Relaxed structures: Ba2CuGe2O7

Films of Ba2CuGe2O7 with (100) faces were cut to different thicknesses. Each has the bulk's composition, and bare surfaces. The in-plane lattice was held at the bulk's, and all atoms relaxed.

Ba2CuGe2O7 (P-421m), spin-polarized, relaxed in HSE06:
{"group": "P-42_1m", "cell": {"a": 8.499, "c": 5.454}, "sites": [["Ba", "4e", 0.1666, 0.6666, 0.4903], ["Cu", "2a", 0, 0, 0], ["Ge", "4e", 0.1385, 0.3615, 0.9743], ["O", "2c", 0, 0.5, 0.848], ["O", "4e", 0.1341, 0.3659, 0.29], ["O", "8f", 0.0821, 0.1856, 0.8337]]}

The (100) surface of Ba2CuGe2O7 (P-421m), 4.2 Å film, spin-polarized, relaxed in HSE06:
12
Lattice="8.4989 0 0 0 5.452 0 0 0 16.1207" pbc="T T F"
Ba 1.38 2.695 6.732
O 5.68 0.744 6.845
O 7.552 3.766 6.991
O 2.459 5.046 7.005
Ge 6.944 5.264 7.587
Cu 4.249 0.268 8.06
O 0 0.777 8.06
Ge 1.555 5.264 8.534
O 0.947 3.766 9.129
O 6.04 5.046 9.116
O 2.819 0.744 9.276
Ba 7.119 2.695 9.389

The (100) surface of Ba2CuGe2O7 (P-421m), 4.2 Å film, spin-polarized, relaxed in PBEsol:
12
Lattice="8.4886 0 0 0 5.378 0 0 0 16.1207" pbc="T T F"
O 5.658 0.762 6.821
Ba 1.453 2.619 6.796
O 7.554 3.674 6.982
O 2.472 5.013 7.016
Ge 6.935 5.188 7.555
Cu 4.244 0.284 8.06
O 0 0.79 8.06
Ge 1.553 5.188 8.566
O 0.935 3.674 9.139
O 6.016 5.013 9.105
O 2.831 0.762 9.3
Ba 7.035 2.619 9.325

The (100) surface of Ba2CuGe2O7 (P-421m), 4.2 Å film, spin-polarized, relaxed in r2SCAN:
12
Lattice="8.5144 0 0 0 5.4203 0 0 0 16.1207" pbc="T T F"
Ba 1.434 2.641 6.748
O 5.687 0.751 6.834
O 7.555 3.722 6.996
O 2.464 5.06 6.999
Ge 6.956 5.23 7.577
Cu 4.257 0.287 8.06
O 0 0.773 8.06
Ge 1.559 5.23 8.544
O 0.959 3.722 9.125
O 6.05 5.06 9.121
O 2.827 0.751 9.287
Ba 7.081 2.641 9.373

The (100) surface of Ba2CuGe2O7 (P-421m), 4.2 Å film, spin-polarized, relaxed in r2SCAN+rVV10:
12
Lattice="8.4861 0 0 0 5.382 0 0 0 16.1207" pbc="T T F"
O 5.667 0.756 6.824
Ba 1.448 2.61 6.756
O 7.532 3.684 6.992
O 2.464 5.036 7.009
Ge 6.932 5.193 7.565
Cu 4.243 0.284 8.06
O 0 0.769 8.06
Ge 1.554 5.193 8.556
O 0.954 3.684 9.128
O 6.022 5.036 9.111
O 2.819 0.756 9.297
Ba 7.038 2.61 9.364

The (100) surface of Ba2CuGe2O7 (P-421m), 8.5 Å film, spin-polarized, relaxed in HSE06:
24
Lattice="8.4989 0 0 0 5.452 0 0 0 20.365" pbc="T T F"
O 7.706 3.793 6.709
O 3.032 4.892 6.683
Ba 1.922 2.863 6.779
Ge 7.32 5.336 7.192
O 5.896 0.654 7.611
O 0.134 0.868 7.817
Cu 3.997 5.314 8.141
O 2.695 1.1 8.964
Ge 1.191 0.251 9.209
O 1.133 3.984 9.211
Ba 7.012 2.625 9.404
O 4.704 4.404 9.783
O 0.454 1.048 10.582
Ba 2.763 2.827 10.961
O 5.383 1.468 11.154
Ge 5.44 5.201 11.156
O 6.945 4.352 11.401
Cu 8.247 0.138 12.224
O 4.384 4.584 12.548
O 1.646 4.798 12.754
Ge 3.071 0.116 13.173
Ba 6.171 2.589 13.586
O 7.282 0.56 13.682
O 3.457 1.659 13.657

The (100) surface of Ba2CuGe2O7 (P-421m), 8.5 Å film, spin-polarized, relaxed in PBEsol:
24
Lattice="8.4886 0 0 0 5.378 0 0 0 20.365" pbc="T T F"
O 7.773 3.666 6.737
O 2.953 4.972 6.751
Ba 1.949 2.806 6.884
Ge 7.331 5.245 7.13
O 5.855 0.535 7.649
O 0.141 0.888 7.815
Cu 3.997 5.25 8.188
O 2.711 1.103 9.017
Ge 1.185 0.233 9.214
O 1.136 3.88 9.227
Ba 6.987 2.588 9.34
O 4.668 4.324 9.783
O 0.424 1.054 10.582
Ba 2.743 2.79 11.025
O 5.38 1.498 11.138
Ge 5.43 5.145 11.151
O 6.955 4.275 11.348
Cu 8.242 0.128 12.177
O 4.385 4.49 12.55
O 1.611 4.843 12.716
Ge 3.087 0.133 13.235
Ba 6.193 2.572 13.481
O 7.198 0.406 13.614
O 3.529 1.712 13.628

The (100) surface of Ba2CuGe2O7 (P-421m), 8.5 Å film, spin-polarized, relaxed in r2SCAN:
24
Lattice="8.5144 0 0 0 5.4203 0 0 0 20.365" pbc="T T F"
O 7.779 3.725 6.7
O 3.008 4.975 6.699
Ba 1.976 2.816 6.822
Ge 7.362 5.282 7.148
O 5.901 0.547 7.637
O 0.145 0.869 7.803
Cu 3.993 5.284 8.172
O 2.698 1.089 9.003
Ge 1.178 0.239 9.214
O 1.125 3.937 9.213
Ba 6.993 2.611 9.345
O 4.672 4.371 9.795
O 0.415 1.049 10.57
Ba 2.736 2.809 11.02
O 5.382 1.483 11.152
Ge 5.435 5.182 11.151
O 6.955 4.331 11.362
Cu 8.25 0.136 12.193
O 4.403 4.551 12.562
O 1.644 4.873 12.728
Ge 3.105 0.139 13.217
Ba 6.233 2.604 13.543
O 7.266 0.445 13.666
O 3.521 1.696 13.665

The (100) surface of Ba2CuGe2O7 (P-421m), 8.5 Å film, spin-polarized, relaxed in r2SCAN+rVV10:
24
Lattice="8.4861 0 0 0 5.382 0 0 0 20.365" pbc="T T F"
O 7.774 3.681 6.695
O 2.971 4.989 6.711
Ba 1.993 2.779 6.843
Ge 7.35 5.235 7.143
O 5.882 0.523 7.64
O 0.148 0.87 7.81
Cu 3.976 5.252 8.179
O 2.694 1.083 9.031
Ge 1.171 0.236 9.223
O 1.111 3.898 9.219
Ba 6.959 2.592 9.329
O 4.646 4.331 9.79
O 0.403 1.051 10.575
Ba 2.716 2.79 11.036
O 5.354 1.484 11.146
Ge 5.414 5.146 11.142
O 6.937 4.299 11.334
Cu 8.219 0.13 12.186
O 4.391 4.512 12.555
O 1.639 4.859 12.725
Ge 3.107 0.147 13.222
Ba 6.236 2.603 13.522
O 7.214 0.393 13.654
O 3.531 1.701 13.67

The (100) surface of Ba2CuGe2O7 (P-421m), 12.7 Å film, spin-polarized, relaxed in HSE06:
36
Lattice="8.4989 0 0 0 5.452 0 0 0 24.6093" pbc="T T F"
O 2.903 4.863 6.723
Ba 1.847 2.817 6.814
O 7.636 3.787 6.872
Ge 7.209 5.358 7.22
O 5.804 0.8 7.292
O 0.022 0.829 7.963
Cu 4.034 5.355 8.041
O 2.689 1.021 8.962
Ge 1.191 0.168 9.229
O 1.127 3.902 9.27
Ba 7.106 2.7 9.51
O 5.071 4.563 9.579
O 0.531 0.936 10.668
Ba 2.782 2.693 10.984
Ge 5.44 5.297 11.118
O 5.417 1.567 11.18
O 6.905 4.515 11.681
O 4.249 4.631 12.305
Cu 0 5.434 12.305
O 1.594 4.515 12.928
O 3.082 1.567 13.429
Ge 3.059 5.297 13.492
Ba 5.716 2.693 13.626
O 7.968 0.936 13.941
O 3.427 4.563 15.031
Ba 1.393 2.7 15.099
O 7.372 3.902 15.339
Ge 7.308 0.168 15.38
O 5.81 1.021 15.647
O 8.477 0.829 16.646
Cu 4.465 5.355 16.569
O 2.695 0.8 17.317
Ge 1.29 5.358 17.389
O 0.863 3.787 17.737
Ba 6.652 2.817 17.795
O 5.596 4.863 17.886

The (100) surface of Ba2CuGe2O7 (P-421m), 12.7 Å film, spin-polarized, relaxed in PBEsol:
36
Lattice="8.4886 0 0 0 5.378 0 0 0 24.6093" pbc="T T F"
O 2.799 4.938 6.786
Ba 1.851 2.757 6.907
O 7.67 3.668 6.905
Ge 7.202 5.259 7.194
O 5.742 0.722 7.296
O 0.017 0.853 7.951
Cu 4.024 5.303 8.062
O 2.708 1.037 8.987
Ge 1.192 0.158 9.218
O 1.138 3.806 9.266
Ba 7.104 2.661 9.524
O 5.033 4.474 9.547
O 0.528 0.94 10.663
Ba 2.755 2.659 11.032
Ge 5.422 5.227 11.091
O 5.374 1.582 11.156
O 6.903 4.436 11.641
O 4.244 4.546 12.305
Cu 0 5.372 12.305
O 1.586 4.436 12.969
O 3.115 1.582 13.453
Ge 3.066 5.227 13.518
Ba 5.733 2.659 13.577
O 7.96 0.94 13.946
Ba 1.385 2.661 15.085
O 3.456 4.474 15.062
O 7.351 3.806 15.344
Ge 7.297 0.158 15.391
O 5.781 1.037 15.622
Cu 4.465 5.303 16.548
O 8.472 0.853 16.659
O 2.746 0.722 17.314
Ge 1.287 5.259 17.415
Ba 6.638 2.757 17.702
O 0.819 3.668 17.704
O 5.69 4.938 17.824

The (100) surface of Ba2CuGe2O7 (P-421m), 12.7 Å film, spin-polarized, relaxed in r2SCAN:
36
Lattice="8.5144 0 0 0 5.4203 0 0 0 24.6093" pbc="T T F"
O 2.915 4.928 6.711
Ba 1.92 2.772 6.829
O 7.697 3.75 6.845
Ge 7.269 5.332 7.178
O 5.836 0.763 7.364
O 0.07 0.844 7.933
Cu 4.046 5.312 8.062
O 2.717 1.009 8.98
Ge 1.206 0.156 9.219
O 1.143 3.855 9.238
Ba 7.11 2.678 9.473
O 5.029 4.497 9.588
O 0.528 0.913 10.659
Ba 2.788 2.691 11
Ge 5.437 5.274 11.101
O 5.404 1.579 11.152
O 6.918 4.507 11.659
O 4.257 4.617 12.305
Cu 0 5.409 12.305
O 1.596 4.507 12.95
O 3.11 1.579 13.458
Ge 3.077 5.274 13.508
Ba 5.726 2.691 13.609
O 7.986 0.913 13.951
O 3.486 4.497 15.021
Ba 1.404 2.678 15.136
Ge 7.309 0.156 15.39
O 7.371 3.855 15.371
O 5.797 1.009 15.63
Cu 4.468 5.312 16.548
O 8.445 0.844 16.677
O 2.679 0.763 17.245
Ge 1.246 5.332 17.431
Ba 6.594 2.772 17.781
O 0.818 3.75 17.765
O 5.6 4.928 17.899

The (100) surface of Ba2CuGe2O7 (P-421m), 12.7 Å film, spin-polarized, relaxed in r2SCAN+rVV10:
36
Lattice="8.4861 0 0 0 5.382 0 0 0 24.6093" pbc="T T F"
O 2.88 4.94 6.727
Ba 1.94 2.734 6.851
O 7.68 3.708 6.854
Ge 7.254 5.292 7.184
O 5.819 0.76 7.378
O 0.081 0.843 7.938
Cu 4.035 5.279 8.071
O 2.724 1.002 9.011
Ge 1.209 0.151 9.225
O 1.142 3.813 9.243
Ba 7.091 2.657 9.475
O 5.007 4.454 9.588
O 0.523 0.907 10.661
Ba 2.773 2.676 11.016
O 5.38 1.578 11.146
Ge 5.417 5.237 11.095
O 6.897 4.471 11.654
O 4.243 4.586 12.305
Cu 0 5.372 12.305
O 1.589 4.471 12.955
O 3.106 1.578 13.464
Ge 3.069 5.237 13.514
Ba 5.713 2.676 13.593
O 7.963 0.907 13.948
O 3.479 4.454 15.022
Ba 1.395 2.657 15.134
Ge 7.277 0.151 15.384
O 7.344 3.813 15.366
O 5.762 1.002 15.598
Cu 4.451 5.279 16.538
O 8.405 0.843 16.671
O 2.667 0.76 17.231
Ge 1.233 5.292 17.425
Ba 6.546 2.734 17.758
O 0.806 3.708 17.755
O 5.606 4.94 17.882
